Relaxed structures: WMn2Ga

Films of WMn2Ga with (110) faces were cut to different thicknesses. Each has the bulk's composition, and bare surfaces. The in-plane lattice was held at the bulk's, and all atoms relaxed.

WMn2Ga (Fm-3m), spin-polarized, relaxed in PBEsol:
{"group": "Fm-3m", "cell": {"a": 5.834}, "sites": [["Ga", "4b", 0, 0, 0.5], ["Mn", "8c", 0.25, 0.25, 0.25], ["W", "4a", 0, 0, 0]]}

The (110) surface of WMn2Ga (Fm-3m), 4.1 Å film, spin-polarized, relaxed in PBEsol:
8
Lattice="4.1254 0 0 0 5.8342 0 0 0 15.0627" pbc="T T F"
Ga 2.063 0 6.171
W 2.063 2.917 6.512
Mn 0 1.425 6.634
Mn 0 4.409 6.634
Mn 2.063 1.492 8.429
Mn 2.063 4.342 8.429
W 0 0 8.551
Ga 0 2.917 8.891

The (110) surface of WMn2Ga (Fm-3m), 4.1 Å film, spin-polarized, relaxed in r2SCAN (doubtful):
8
Lattice="4.3125 0 0 0 6.0988 0 0 0 15.0627" pbc="T T F"
Mn 0 1.635 6.305
Mn 0 4.464 6.305
Ga 2.156 0 6.461
W 2.156 3.049 6.795
W 0 0 8.267
Ga 0 3.049 8.602
Mn 2.156 1.415 8.757
Mn 2.156 4.684 8.757

The (110) surface of WMn2Ga (Fm-3m), 6.2 Å film, spin-polarized, relaxed in PBEsol:
12
Lattice="4.1254 0 0 0 5.8342 0 0 0 17.1254" pbc="T T F"
Ga 2.063 0 6.267
Mn 0 1.461 6.541
Mn 0 4.373 6.541
W 2.063 2.917 6.578
W 0 0 8.563
Mn 2.063 1.455 8.563
Ga 0 2.917 8.563
Mn 2.063 4.379 8.563
W 2.063 2.917 10.548
Mn 0 1.461 10.584
Mn 0 4.373 10.584
Ga 2.063 0 10.858

The (110) surface of WMn2Ga (Fm-3m), 6.2 Å film, spin-polarized, relaxed in r2SCAN (doubtful):
12
Lattice="4.3125 0 0 0 6.0988 0 0 0 17.1254" pbc="T T F"
Mn 0 1.58 6.333
Mn 0 4.519 6.333
Ga 2.156 0 6.48
W 2.156 3.049 6.521
W 0 0 8.563
Mn 2.156 1.592 8.563
Ga 0 3.049 8.563
Mn 2.156 4.507 8.563
Ga 2.156 0 10.645
W 2.156 3.049 10.604
Mn 0 1.58 10.792
Mn 0 4.519 10.792

The (110) surface of WMn2Ga (Fm-3m), 8.3 Å film, spin-polarized, relaxed in PBEsol:
16
Lattice="4.1254 0 0 0 5.8342 0 0 0 19.1881" pbc="T T F"
Ga 2.063 0 6.254
W 2.063 2.917 6.543
Mn 0 1.469 6.575
Mn 0 4.366 6.575
Mn 2.063 1.467 8.503
Mn 2.063 4.367 8.503
W 0 0 8.585
Ga 0 2.917 8.626
Ga 2.063 0 10.562
W 2.063 2.917 10.603
Mn 0 1.45 10.685
Mn 0 4.385 10.685
W 0 0 12.645
Mn 2.063 1.449 12.613
Mn 2.063 4.386 12.613
Ga 0 2.917 12.934

The (110) surface of WMn2Ga (Fm-3m), 8.3 Å film, spin-polarized, relaxed in r2SCAN (doubtful):
16
Lattice="4.3125 0 0 0 6.0988 0 0 0 19.1881" pbc="T T F"
Mn 0 1.596 6.31
Mn 0 4.503 6.31
Ga 2.156 0 6.398
W 2.156 3.049 6.476
W 0 0 8.495
Mn 2.156 1.571 8.503
Mn 2.156 4.528 8.503
Ga 0 3.049 8.589
Ga 2.156 0 10.599
Mn 0 1.478 10.685
W 2.156 3.049 10.693
Mn 0 4.621 10.685
W 0 0 12.712
Ga 0 3.049 12.79
Mn 2.156 1.454 12.878
Mn 2.156 4.645 12.878
